Relaxed structures: MgF2

The crystal structure of MgF2 was changed from Pa-3 to Imma or rutile. The composition was held, and the atoms and the lattice relaxed within each structure's symmetry.

MgF2 (Imma), relaxed in PBEsol (VASP):
{"group": "Imma", "cell": {"a": 3.865, "b": 6.352, "c": 8.86}, "sites": [["F", "4b", 0, 0, 0.5], ["F", "4e", 0, 0.25, 0.1624], ["Mg", "4e", 0, 0.25, 0.389]]}
